Relaxed structures: HfWO4

Films of HfWO4 with (101) faces were cut to different thicknesses. Each has the bulk's composition, and bare surfaces. Indices refer to the conventional cell of the ordered crystal (P4/mmm). On the cubic axes of the simpler crystal in which W and Hf aren't told apart, (101) is of the type {111}. The in-plane lattice was held at the bulk's, and all atoms relaxed.

The (101) surface of HfWO4 (P4/mmm), 5.7 Å film, relaxed in PBEsol (Quantum ESPRESSO):
12
Lattice="6.0062 0 0 0 3.533 0 0 0 17.3493" pbc="T T F"
O 5.97 0 6.516
O 3.02 1.766 6.508
W 3.85 0 7.292
Hf 0.873 1.766 7.259
O 1.969 0 8.05
O 4.874 1.766 7.978
O 3.809 0 9.299
O 0.904 1.766 9.371
W 1.927 0 10.057
Hf 4.905 1.766 10.09
O 5.814 0 10.833
O 2.757 1.766 10.842

The (101) surface of HfWO4 (P4/mmm), 8.6 Å film, relaxed in PBEsol (Quantum ESPRESSO):
18
Lattice="6.0062 0 0 0 3.533 0 0 0 20.2123" pbc="T T F"
O 5.771 0 6.344
O 3.052 1.766 6.673
W 4.048 0 7.218
Hf 0.934 1.766 7.333
O 1.819 0 7.942
O 4.943 1.766 7.991
O 3.817 0 9.295
O 0.924 1.766 9.424
W 1.85 0 10.106
Hf 4.853 1.766 10.106
O 2.775 1.766 10.788
O 5.888 0 10.917
O 4.762 1.766 12.221
O 1.881 0 12.27
Hf 2.766 1.766 12.88
W 5.657 0 12.994
O 0.647 1.766 13.539
O 3.935 0 13.868

The (101) surface of HfWO4 (P4/mmm), 11.5 Å film, relaxed in PBEsol (Quantum ESPRESSO):
24
Lattice="6.0062 0 0 0 3.533 0 0 0 23.0753" pbc="T T F"
O 5.76 0 6.351
O 3.063 1.766 6.678
W 4.042 0 7.223
Hf 0.932 1.766 7.343
O 1.815 0 7.931
O 4.953 1.766 8.014
O 3.796 0 9.265
O 0.948 1.766 9.426
W 1.883 0 10.108
Hf 4.838 1.766 10.13
O 5.851 0 10.832
O 2.809 1.766 10.774
O 1.777 0 12.243
O 4.818 1.766 12.301
Hf 2.79 1.766 12.946
W 5.744 0 12.968
O 0.674 1.766 13.649
O 3.831 0 13.81
O 5.813 0 15.144
O 2.674 1.766 15.062
Hf 0.69 1.766 15.732
W 3.585 0 15.852
O 4.564 1.766 16.397
O 1.868 0 16.724
